Relaxed structures: PbN2S2

One point defect at a time was put into PbN2S2: N vacancy (1-fold site); Pb vacancy; S-on-Pb antisite. The perfect cell has 40 atoms. Its lattice was held, and the atoms relaxed.

PbN2S2 (P212121), relaxed in r2SCAN+rVV10:
{"group": "P2_12_12_1", "cell": {"a": 4.133, "b": 7.465, "c": 12.715}, "sites": [["N", "4a", 0.0156, 0.4059, 0.0187], ["N", "4a", 0.1994, 0.4105, 0.6701], ["Pb", "4a", 0.1, 0.1355, 0.1188], ["S", "4a", 0.0567, 0.5994, 0.7268], ["S", "4a", 0.0848, 0.5895, 0.069]]}

PbN2S2 (P212121), relaxed in rVV10:
{"group": "P2_12_12_1", "cell": {"a": 4.104, "b": 7.422, "c": 13.021}, "sites": [["N", "4a", 0.0284, 0.4162, 0.0162], ["N", "4a", 0.2064, 0.3986, 0.6722], ["Pb", "4a", 0.0935, 0.1348, 0.1187], ["S", "4a", 0.0529, 0.5902, 0.7273], ["S", "4a", 0.0822, 0.6015, 0.0699]]}

A neutral N vacancy (1-fold site) in PbN2S2 (P212121), 40-atom cell, spin-polarized, relaxed in r2SCAN+rVV10:
39
Lattice="8.2665 0 0 4.1332 -7.4655 0 -4.1332 0 -12.7149" pbc="T T T"
N 4.21 -4.389 -12.47
S 0.4 -3.637 -12.144
S 4.489 -3.025 -11.801
Pb 4.521 -6.414 -11.17
Pb 0.408 -6.394 -11.142
N 1.174 -3.189 -10.717
N 5.357 -3.048 -10.501
S 5.956 -4.465 -9.808
S 1.895 -4.435 -9.845
S 2.294 -0.844 -9.327
S -1.86 -0.612 -9.209
N 6.995 -6.89 -8.603
N 2.889 -6.697 -8.441
Pb -0.356 -2.653 -7.966
Pb 3.665 -2.796 -7.879
S 7.847 -6.853 -7.289
S 3.829 -6.751 -7.192
N 0.025 -0.676 -6.625
N 3.975 -0.737 -6.597
N 1.909 -3.041 -6.138
N 6.249 -3.005 -6.109
S 1.679 -4.399 -5.454
S 5.885 -4.373 -5.512
Pb 5.75 -1.006 -4.881
Pb 1.679 -1.009 -4.843
N 4.926 -4.386 -4.274
N 9.146 -4.376 -4.106
S 4.355 -2.981 -3.521
S 8.549 -2.962 -3.396
S 3.828 -6.755 -2.879
S 8.111 -6.667 -2.806
N 7.43 -0.687 -2.106
N 3.418 -0.604 -2.045
Pb 2.305 -4.844 -1.582
Pb 6.569 -4.632 -1.432
S 6.6 -0.67 -0.776
S 2.458 -0.608 -0.808
N 6.205 -6.703 -0.218
N 10.45 -6.74 -0.177

A neutral N vacancy (1-fold site) in PbN2S2 (P212121), 40-atom cell, spin-polarized, relaxed in rVV10:
39
Lattice="8.2082 0 0 4.1041 -7.4217 0 -4.1041 0 -13.0215" pbc="T T T"
N 4.237 -4.299 -12.801
S 0.424 -3.439 -12.448
S 4.456 -2.926 -12.085
Pb 4.452 -6.398 -11.452
Pb 0.365 -6.391 -11.396
N 1.214 -3.073 -10.99
N 5.307 -2.948 -10.744
S 1.895 -4.355 -10.111
S 5.942 -4.378 -10.054
S 2.264 -0.757 -9.542
S -1.863 -0.588 -9.462
N 6.966 -6.746 -8.809
N 2.888 -6.605 -8.704
Pb 3.69 -2.764 -8.064
Pb -0.343 -2.679 -8.128
S 7.806 -6.713 -7.458
S 3.789 -6.649 -7.397
N -0.058 -0.62 -6.75
N 3.923 -0.649 -6.727
N 1.88 -3.09 -6.303
N 6.127 -3.067 -6.283
S 1.676 -4.463 -5.592
S 5.844 -4.438 -5.603
Pb 1.681 -1.001 -4.959
Pb 5.742 -0.985 -4.98
N 4.933 -4.437 -4.3
N 9.089 -4.453 -4.215
S 4.322 -3.015 -3.563
S 8.482 -3.03 -3.48
S 3.819 -6.736 -2.953
S 8.02 -6.716 -2.907
N 3.283 -0.696 -2.158
N 7.357 -0.732 -2.198
Pb 2.361 -4.75 -1.523
Pb 6.517 -4.61 -1.463
S 2.378 -0.695 -0.852
S 6.549 -0.729 -0.827
N 10.427 -6.75 -0.162
N 6.207 -6.733 -0.175

A neutral Pb vacancy in PbN2S2 (P212121), 40-atom cell, relaxed in r2SCAN+rVV10:
39
Lattice="8.2665 0 0 4.1332 -7.4655 0 -4.1332 0 -12.7149" pbc="T T T"
N 3.846 -4.373 -12.341
S 0.501 -3.055 -11.913
S 4.419 -2.999 -11.931
Pb 4.369 -6.423 -11.165
N 5.424 -3.034 -10.722
N 1.159 -3.204 -10.467
S 5.931 -4.396 -9.915
S 1.895 -4.508 -9.811
S -1.861 -0.71 -9.258
S 2.234 -0.754 -9.216
N 2.846 -6.803 -8.487
N 6.938 -6.824 -8.48
Pb 3.615 -2.756 -7.882
Pb -0.441 -2.688 -7.949
S 3.698 -6.803 -7.172
S 7.885 -6.824 -7.233
N 4.093 -0.736 -6.623
N -0.185 -0.722 -6.533
N 6.178 -3.063 -6.134
N 1.924 -3.013 -6.088
S 5.882 -4.446 -5.533
S 1.587 -4.369 -5.44
Pb 5.776 -1.083 -4.896
Pb 1.583 -1.006 -4.846
N 4.959 -4.471 -4.267
N 8.987 -4.335 -4.135
S 4.352 -3.069 -3.566
S 8.456 -2.937 -3.367
S 8.077 -6.717 -3.033
S 3.996 -6.658 -2.721
N 3.349 -0.668 -2.417
N 7.628 -0.559 -1.867
Pb 2.599 -4.66 -1.465
Pb 6.51 -4.999 -1.348
S 2.684 -0.811 -0.971
S 6.643 -0.506 -0.65
N 6.663 -6.994 -0.159
N 10.242 -6.604 -0.224
N 4.635 -4.271 -0.153

A neutral Pb vacancy in PbN2S2 (P212121), 40-atom cell, relaxed in rVV10:
39
Lattice="8.2082 0 0 4.1041 -7.4217 0 -4.1041 0 -13.0215" pbc="T T T"
N 3.926 -4.274 -12.644
S 0.388 -2.974 -12.145
S 4.43 -2.889 -12.133
Pb 4.348 -6.413 -11.451
N 5.398 -2.943 -10.862
N 1.121 -3.097 -10.703
S 1.907 -4.417 -10.068
S 5.917 -4.348 -10.089
S 2.24 -0.683 -9.483
S -1.86 -0.638 -9.468
N 2.854 -6.676 -8.703
N 6.935 -6.699 -8.749
Pb -0.41 -2.68 -8.132
Pb 3.635 -2.741 -8.088
S 3.707 -6.674 -7.357
S 7.841 -6.688 -7.439
N 4.005 -0.648 -6.756
N -0.187 -0.645 -6.674
N 1.893 -3.071 -6.274
N 6.088 -3.106 -6.315
S 5.839 -4.494 -5.656
S 1.599 -4.441 -5.591
Pb 1.637 -1.006 -4.961
Pb 5.766 -1.047 -5.019
N 4.933 -4.51 -4.348
N 8.945 -4.415 -4.253
S 4.308 -3.093 -3.639
S 8.391 -3.007 -3.473
S 8.041 -6.764 -3.09
S 3.941 -6.71 -2.836
N 3.307 -0.755 -2.432
N 7.534 -0.681 -1.986
Pb 2.514 -4.668 -1.518
Pb 6.468 -4.868 -1.398
S 2.618 -0.83 -0.962
S 6.573 -0.632 -0.719
N 6.599 -6.936 -0.168
N 10.174 -6.67 -0.247
N 4.523 -4.18 -0.104

A neutral S-on-Pb antisite in PbN2S2 (P212121), 40-atom cell, relaxed in r2SCAN+rVV10:
40
Lattice="8.2665 0 0 4.1332 -7.4655 0 -4.1332 0 -12.7149" pbc="T T T"
N 4.104 -4.462 -12.508
N 0.026 -4.711 -11.983
S 4.557 -3.074 -11.998
S 0.501 -3.242 -11.727
Pb 4.38 -6.414 -11.166
S 0.411 -5.907 -10.93
N 5.402 -3.057 -10.682
N 1.417 -3.185 -10.469
S 5.848 -4.41 -9.805
S 1.901 -4.626 -9.729
S -1.972 -0.852 -9.339
S 2.28 -0.526 -9.092
N 2.619 -6.898 -8.56
N 6.966 -6.642 -8.257
Pb -0.536 -2.75 -7.912
Pb 3.755 -2.494 -7.916
S 3.464 -6.827 -7.24
S 7.971 -6.723 -7.06
N -0.284 -0.71 -6.602
N 4.284 -0.661 -6.6
N 2.036 -2.79 -6.156
N 6.109 -3.133 -6.138
S 5.666 -4.535 -5.667
S 1.66 -4.168 -5.602
Pb 1.541 -0.814 -4.927
Pb 5.85 -1.221 -4.735
N 4.754 -4.587 -4.392
N 9.007 -4.183 -4.338
S 4.305 -3.186 -3.57
S 8.512 -2.809 -3.502
S 8.184 -6.505 -3.155
S 3.97 -6.835 -2.676
N 3.749 -0.57 -2.478
Pb 10.382 -5.041 -1.765
N 7.764 -0.718 -1.715
Pb 6.565 -4.89 -1.549
S 2.945 -0.723 -1.127
S 6.742 -0.676 -0.537
N 6.611 -6.931 -0.424
N 10.147 -6.823 -0.27

A neutral S-on-Pb antisite in PbN2S2 (P212121), 40-atom cell, relaxed in rVV10:
40
Lattice="8.2082 0 0 4.1041 -7.4217 0 -4.1041 0 -13.0215" pbc="T T T"
N 4.205 -4.335 -12.831
N -0.069 -4.68 -12.305
S 4.521 -2.929 -12.216
S 0.455 -3.185 -12.111
Pb 4.379 -6.38 -11.451
S 0.327 -5.891 -11.267
N 1.367 -3.108 -10.821
N 5.303 -2.919 -10.832
S 1.893 -4.537 -10.058
S 5.812 -4.311 -10.002
S -1.933 -0.716 -9.517
S 2.26 -0.6 -9.426
N 2.726 -6.712 -8.752
N 6.91 -6.613 -8.652
Pb -0.443 -2.688 -8.102
Pb 3.754 -2.567 -8.048
S 3.611 -6.668 -7.427
S 7.849 -6.617 -7.37
N -0.176 -0.618 -6.754
N 4.094 -0.586 -6.742
N 6.037 -3.102 -6.316
N 1.965 -2.974 -6.306
S 5.744 -4.496 -5.67
S 1.71 -4.359 -5.653
Pb 1.641 -0.918 -4.982
Pb 5.826 -1.062 -4.942
N 4.879 -4.501 -4.336
N 9.037 -4.373 -4.333
S 4.318 -3.07 -3.583
S 8.441 -2.971 -3.55
S 8.065 -6.626 -3.131
S 3.935 -6.83 -2.853
N 3.477 -0.687 -2.414
N 7.553 -0.834 -2.024
Pb 10.403 -4.955 -1.703
Pb 6.559 -4.765 -1.565
S 2.699 -0.734 -1.012
S 6.579 -0.817 -0.773
N 10.138 -6.873 -0.295
N 6.521 -6.824 -0.301
